Crystal record: WMoIn2As2 (C2/m)

The starting structure is that of WSi2 (I4/mmm), with half of the W replaced by Mo and Si replaced by equal parts of In and As in one ordered arrangement.

We optimised the atoms and lattice with plane-wave PBEsol in VASP, keeping the symmetry. For comparison we relaxed it with the machine-learned potential PET-OMat-S.

Computing times, on virtual CPUs of a shared server
Method | k-points | One run
PBEsol (VASP) | 11×11×6 | 4 min on 2 CPUs
PET-OMat-S | n/a | under 1 s on 1 CPU
One run is the wall time to compute the 6-atom cell from scratch, at fixed geometry with those k-points, plus any analysis of its bands, orbitals and charges, which differs between methods.

The density of states is a broadened average over interpolated bands, and can be 20% or more from the value at the Fermi level itself.

Monoclinic, C2/m (No. 12), with a = 9.897 Å, b = 3.330 Å, c = 6.774 Å, β = 109.4°
As 4i (0.372, 0, 0.185)
Mo 2a (0, 0, 0)
In 4i (0.678, 0, 0.321)
W 2c (0, 0, 1/2)

At 0 K, PET-OMat-S finds a vibration that is very soft or unstable. In PBEsol it is unstable against its elements.

Property | Method and value
Formation energy (eV/atom) | PBEsol gives 0.209, PET-OMat-S gives 0.278
Volume per atom (Å³) | PBEsol gives 17.55, PET-OMat-S gives 18.26
Bulk modulus (GPa) | PET-OMat-S gives 98
Density of states at E_F (states/eV per atom) | PBEsol gives 0.71

It has no band gap in PBEsol, and the states at the Fermi level are mainly Mo d and W d.